Computed properties of Mn3PtPdNi (Pmm2)

This crystal was modelled from Fe3PtPdNi (Pmm2; itself made from FePd by substitution) by replacing Fe by Mn.

How was it computed?
VASP relaxed the cell in PBE, with PBE PAW potentials (Mn_pv, Ni, Pd, Pt), a 500 eV cutoff, Gaussian smearing of 0.1 eV. A copy was also relaxed with the machine-learned potential PET-OMat-S.

Computing times, on virtual CPUs of a shared server
Method | k-points | One run
PBE (VASP) | 15×11×5 | 3 min on 8 CPUs
PET-OMat-S | n/a | under 1 s on 1 CPU
One run is the wall time to compute the 6-atom cell from scratch, at fixed geometry with those k-points, plus any analysis of its bands, orbitals and charges, which differs between methods.

The cell's proportions changed by 25% as it relaxed. The density of states is a broadened average over interpolated bands, and can be 20% or more from the value at the Fermi level itself. The formation energy's elemental references include antiferromagnetic fcc Mn. Bulk Mn3PtPdNi was computed with parallel spins. At its relaxed geometry under PBE, one antiparallel start ends about 30 meV per magnetic atom lower, so the moment, gap and stability given are not the ground state's.

Where are the atoms?
{"space_group": "Pmm2 (No. 25)", "abc_angstrom": [2.941, 3.288, 8.876], "angles": [90, 90, 90], "sites": [["Mn", "1a", 0, 0, 0.987], ["Mn", "1a", 0, 0, 0.6799], ["Mn", "1a", 0, 0, 0.3329], ["Ni", "1d", 0.5, 0.5, 0.8336], ["Pd", "1d", 0.5, 0.5, 0.5067], ["Pt", "1d", 0.5, 0.5, 0.1598]]}

What does the calculation predict?
Property | PBE | PET-OMat-S
Formation energy (eV/atom) | −0.180 | −0.197
Spin moment per atom (μB) | 2.22 | n/a
Volume per atom (Å³) | 14.31 | 14.16
Bulk modulus (GPa) | n/a | 117
Density of states at E_F (states/eV per atom) | 0.48 | n/a

It has no band gap in PBE, and the states at the Fermi level are mainly Mn d and Ni d.

What is known of its stability?
At 0 K, PET-OMat-S finds no imaginary vibration in a supercell of 24 atoms.